Crystal record: Ti3VMo2Ru2N4 (C2)

This crystal was built from Ti2MoRuN2 (Imm2; itself made from Ti2N by substitution) by replacing 25% of the Ti by V in an ordered pattern.

Method
We optimised the atoms and lattice with plane-wave r2SCAN in our DFT code, keeping the symmetry. For comparison we relaxed it with PBEsol (our DFT code) and the machine-learned potential PET-MAD-S 1.6.

Computing times, on virtual CPUs of a shared AMD EPYC server
Method | k-points | One run
r2SCAN (our DFT code) | 7×7×5 | 2.2 min on 1 CPU
PBEsol (our DFT code) | 7×7×5 | 90 s on 1 CPU
TPSS (VASP) | 7×7×5 | not given
PET-MAD-S 1.6 | n/a | under 1 s on 1 CPU
One run is the wall time to compute the 12-atom cell from scratch, at fixed geometry with those k-points, plus any analysis of its bands, orbitals and charges, which differs between methods.

The density of states is a broadened average over interpolated bands, and can be 20% or more from the value at the Fermi level itself.

Structure
The crystal is monoclinic (C2). Its primitive cell in fractional coordinates:
a, b, c = 4.973, 4.973, 5.895 Å; α, β, γ = 90°, 90°, 107.22°
N 0.005 0.495 0.25
N 0.5041 0.9959 0.75
N 0.0044 0.0054 0.0041
N 0.4946 0.4956 0.4959
V 0.2458 0.2542 0.25
Ti 0.7534 0.7466 0.75
Ti 0.2623 0.7495 0.0054
Ti 0.7505 0.2377 0.4946
Mo 0.7518 0.7482 0.25
Mo 0.2513 0.2487 0.75
Ru 0.7371 0.2602 0.0025
Ru 0.2398 0.7629 0.4975

Properties
Property | r2SCAN | PBEsol | PET-MAD-S 1.6
Formation energy (eV/atom) | −0.745 | −0.780 | −0.780
Volume per atom (Å³) | 11.60 | 11.40 | 11.55
Bulk modulus (GPa) | n/a | 233 | 210
Density of states within 0.4 eV of E_F (states/eV per atom) | 0.60 | 0.64 | n/a
Shear modulus (GPa) | n/a | 114 | 95
Debye temperature from elasticity (K) | n/a | 564 | 515

It has no band gap in r2SCAN, and the states at the Fermi level are mainly Ti d, Ru d and Mo d.

Stability
At 0 K, r2SCAN finds no imaginary vibration at the zone centre. Its r2SCAN energy of mixing from Ti2MoRuN2 and V2MoRuN2 in the Imm2 structure is +8 meV/atom.